Relaxed structures: SrAgCuGe2

In SrAgCuGe2, a fraction x of the Sr atoms was replaced by Eu. Every composition used one cell of 10 atoms with 2 of these sites, and the atoms and the lattice relaxed.

SrAgCuGe2 (F222), relaxed in PBEsol:
{"group": "F222", "cell": {"a": 6.095, "b": 6.124, "c": 10.431}, "sites": [["Ag", "4d", 0.25, 0.25, 0.75], ["Cu", "4c", 0.25, 0.25, 0.25], ["Ge", "8g", 0, 0, 0.38], ["Sr", "4a", 0, 0, 0]]}

SrAgCuGe2 (F222), relaxed in r2SCAN:
{"group": "F222", "cell": {"a": 6.153, "b": 6.184, "c": 10.52}, "sites": [["Ag", "4d", 0.25, 0.25, 0.75], ["Cu", "4c", 0.25, 0.25, 0.25], ["Ge", "8g", 0, 0, 0.3809], ["Sr", "4a", 0, 0, 0]]}

SrAgCuGe2 (F222), relaxed in HSE06:
{"group": "F222", "cell": {"a": 6.185, "b": 6.218, "c": 10.554}, "sites": [["Ag", "4d", 0.25, 0.25, 0.75], ["Cu", "4c", 0.25, 0.25, 0.25], ["Ge", "8g", 0, 0, 0.3824], ["Sr", "4a", 0, 0, 0]]}

SrEuAg2Cu2Ge4 (C222), spin-polarized, relaxed in r2SCAN:
{"group": "C222", "cell": {"a": 6.122, "b": 10.534, "c": 6.089}, "sites": [["Ag", "4k", 0.25, 0.25, 0.7514], ["Cu", "4k", 0.25, 0.25, 0.2476], ["Eu", "2a", 0, 0, 0], ["Ge", "4g", 0, 0.3825, 0], ["Ge", "4h", 0, 0.1183, 0.5], ["Sr", "2c", 0, 0.5, 0.5]]}

SrEuAg2Cu2Ge4 (C222), spin-polarized, relaxed in HSE06:
{"group": "C222", "cell": {"a": 6.185, "b": 10.565, "c": 6.143}, "sites": [["Ag", "4k", 0.25, 0.25, 0.7506], ["Cu", "4k", 0.25, 0.25, 0.2489], ["Eu", "2a", 0, 0, 0], ["Ge", "4g", 0, 0.3831, 0], ["Ge", "4h", 0, 0.1173, 0.5], ["Sr", "2c", 0, 0.5, 0.5]]}

EuAgCuGe2 (F222), spin-polarized, relaxed in PBEsol:
{"group": "F222", "cell": {"a": 5.936, "b": 5.956, "c": 10.507}, "sites": [["Ag", "4d", 0.25, 0.25, 0.75], ["Cu", "4c", 0.25, 0.25, 0.25], ["Eu", "4a", 0, 0, 0], ["Ge", "8g", 0, 0, 0.3835]]}

EuAgCuGe2 (F222), spin-polarized, relaxed in HSE06:
{"group": "F222", "cell": {"a": 6.102, "b": 6.147, "c": 10.581}, "sites": [["Ag", "4d", 0.25, 0.25, 0.75], ["Cu", "4c", 0.25, 0.25, 0.25], ["Eu", "4a", 0, 0, 0], ["Ge", "8g", 0, 0, 0.3835]]}
